Computed properties of Cu15In4 (P4/mmm)

The starting structure is that of Cu15Al4 (P4/mmm), with Al replaced by In.

The geometry is from r2SCAN (our DFT code, 500 eV cutoff) under symmetry constraints. Values from PBEsol (our DFT code), the machine-learned potential PET-MAD-S 1.6 and the hybrid HISS (our DFT code) follow a separate relaxation.

Computing times, on virtual CPUs of a shared AMD EPYC server
Method | k-points | One run
r2SCAN (our DFT code) | 8×8×2 | 82 s on 2 CPUs
r2SCAN (VASP) | 8×8×2 | not given
PBEsol (our DFT code) | 8×8×2 | 72 s on 1 CPU
OFR2 (VASP) | 8×8×2 | not given
r2SCAN (our DFT code, second run) | 8×8×2 | 43 s on 2 CPUs
HISS (our DFT code) | 8×8×2 | 70 s on 12 CPUs
HSE06 (our DFT code) | 8×8×2 | 52 s on 12 CPUs
PET-MAD-S 1.6 | n/a | under 1 s on 1 CPU
One run is the wall time to compute the 19-atom cell from scratch, at fixed geometry with those k-points, plus any analysis of its bands, orbitals and charges, which differs between methods.

HISS tends to make a metal's bands too wide and its moments too large, so a GGA is often nearer to measurement. HISS is a doubly range-separated hybrid on PBE, with exact exchange only at middle range. The density of states is a broadened average over interpolated bands, and can be 20% or more from the value at the Fermi level itself.

The crystal is tetragonal (P4/mmm). Its primitive cell in POSCAR format:
Cu15In4
1.0
3.7932 0 0
0 3.7932 0
0 0 18.2078
Cu In
15 4
Direct
0.5 0.5 0
0.5 0.5 0.1824
0.5 0.5 0.3938
0.5 0.5 0.6062
0.5 0.5 0.8176
0.5 0 0.0792
0.5 0 0.2887
0.5 0 0.5
0.5 0 0.7113
0.5 0 0.9208
0 0.5 0.0792
0 0.5 0.2887
0 0.5 0.5
0 0.5 0.7113
0 0.5 0.9208
0 0 0.1834
0 0 0.3943
0 0 0.6057
0 0 0.8166

Property | r2SCAN | PBEsol | PET-MAD-S 1.6 | HISS
Formation energy (eV/atom) | 0.075 | 0.081 | 0.077 | n/a
Bulk modulus (GPa) | n/a | 131 | 113 | n/a
Density of states within 0.4 eV of E_F (states/eV per atom) | 0.30 | 0.31 | n/a | 0.23

At 0 K, PBEsol finds no imaginary vibration at the zone centre. In r2SCAN it is unstable against its elements.